Relaxed structures: Nb2Co2In

A uniaxial stress strained Nb2Co2In along [100]. Positive strain is tensile. Indices refer to the conventional cell of the ordered crystal (P4/mbm). The atoms and the rest of the lattice relaxed, so that the only stress is the imposed one.

Nb2Co2In (P4/mbm), relaxed in PBEsol (VASP):
{"group": "P4/mbm", "cell": {"a": 6.978, "c": 3.054}, "sites": [["Co", "4h", 0.1259, 0.3741, 0.5], ["In", "2b", 0, 0, 0.5], ["Nb", "4g", 0.1684, 0.6684, 0]]}

Nb2Co2In (P4/mbm), relaxed in GAM (VASP):
{"group": "P4/mbm", "cell": {"a": 7.062, "c": 3.108}, "sites": [["Co", "4h", 0.1254, 0.3746, 0.5], ["In", "2b", 0, 0, 0.5], ["Nb", "4g", 0.1683, 0.6683, 0]]}

Nb2Co2In (P4/mbm), -1.5% uniaxial strain along [100], relaxed in r2SCAN (VASP):
{"group": "Pbam", "cell": {"a": 6.921, "b": 7.058, "c": 3.089}, "sites": [["Co", "4h", 0.1264, 0.3738, 0.5], ["In", "2b", 0, 0, 0.5], ["Nb", "4g", 0.1679, 0.6692, 0]]}

Nb2Co2In (P4/mbm), -1.5% uniaxial strain along [100], relaxed in PBEsol (VASP):
{"group": "Pbam", "cell": {"a": 6.873, "b": 7.009, "c": 3.073}, "sites": [["Co", "4h", 0.1263, 0.3742, 0.5], ["In", "2b", 0, 0, 0.5], ["Nb", "4g", 0.168, 0.6692, 0]]}

Nb2Co2In (P4/mbm), -1.5% uniaxial strain along [100], relaxed in GAM (VASP):
{"group": "Pbam", "cell": {"a": 6.957, "b": 7.087, "c": 3.125}, "sites": [["Co", "4h", 0.1258, 0.3749, 0.5], ["In", "2b", 0, 0, 0.5], ["Nb", "4g", 0.1679, 0.669, 0]]}

Nb2Co2In (P4/mbm), +1.5% uniaxial strain along [100], relaxed in r2SCAN (VASP):
{"group": "Pbam", "cell": {"a": 6.995, "b": 7.131, "c": 3.053}, "sites": [["Co", "4h", 0.1264, 0.6256, 0.5], ["In", "2b", 0, 0, 0.5], ["Nb", "4g", 0.1674, 0.3313, 0]]}

Nb2Co2In (P4/mbm), +1.5% uniaxial strain along [100], relaxed in PBEsol (VASP):
{"group": "Pbam", "cell": {"a": 6.947, "b": 7.082, "c": 3.036}, "sites": [["Co", "4h", 0.1265, 0.6252, 0.5], ["In", "2b", 0, 0, 0.5], ["Nb", "4g", 0.1674, 0.3313, 0]]}

Nb2Co2In (P4/mbm), +1.5% uniaxial strain along [100], relaxed in GAM (VASP):
{"group": "Pbam", "cell": {"a": 7.037, "b": 7.169, "c": 3.091}, "sites": [["Co", "4h", 0.1258, 0.6246, 0.5], ["In", "2b", 0, 0, 0.5], ["Nb", "4g", 0.1674, 0.3313, 0]]}

Nb2Co2In (P4/mbm), +3% uniaxial strain along [100], relaxed in r2SCAN (VASP):
{"group": "Pbam", "cell": {"a": 6.968, "b": 7.237, "c": 3.033}, "sites": [["Co", "4h", 0.1272, 0.6246, 0.5], ["In", "2b", 0, 0, 0.5], ["Nb", "4g", 0.1662, 0.3309, 0]]}

Nb2Co2In (P4/mbm), +3% uniaxial strain along [100], relaxed in PBEsol (VASP):
{"group": "Pbam", "cell": {"a": 6.92, "b": 7.187, "c": 3.015}, "sites": [["Co", "4h", 0.1275, 0.6239, 0.5], ["In", "2b", 0, 0, 0.5], ["Nb", "4g", 0.1661, 0.3309, 0]]}

Nb2Co2In (P4/mbm), +3% uniaxial strain along [100], relaxed in GAM (VASP):
{"group": "Pbam", "cell": {"a": 7.014, "b": 7.275, "c": 3.073}, "sites": [["Co", "4h", 0.1266, 0.6235, 0.5], ["In", "2b", 0, 0, 0.5], ["Nb", "4g", 0.1666, 0.3308, 0]]}

Nb2Co2In (P4/mbm), +3% uniaxial strain along [100], other dimensions held, relaxed in r2SCAN (VASP):
{"group": "Pbam", "cell": {"a": 7.026, "b": 7.237, "c": 3.071}, "sites": [["Co", "4h", 0.1265, 0.6252, 0.5], ["In", "2b", 0, 0, 0.5], ["Nb", "4g", 0.166, 0.3318, 0]]}

Nb2Co2In (P4/mbm), +3% uniaxial strain along [100], other dimensions held, relaxed in PBEsol (VASP):
{"group": "Pbam", "cell": {"a": 6.978, "b": 7.187, "c": 3.054}, "sites": [["Co", "4h", 0.1266, 0.6247, 0.5], ["In", "2b", 0, 0, 0.5], ["Nb", "4g", 0.166, 0.3318, 0]]}

Nb2Co2In (P4/mbm), +3% uniaxial strain along [100], other dimensions held, relaxed in GAM (VASP):
{"group": "Pbam", "cell": {"a": 7.063, "b": 7.275, "c": 3.107}, "sites": [["Co", "4h", 0.1261, 0.6241, 0.5], ["In", "2b", 0, 0, 0.5], ["Nb", "4g", 0.1664, 0.3315, 0]]}
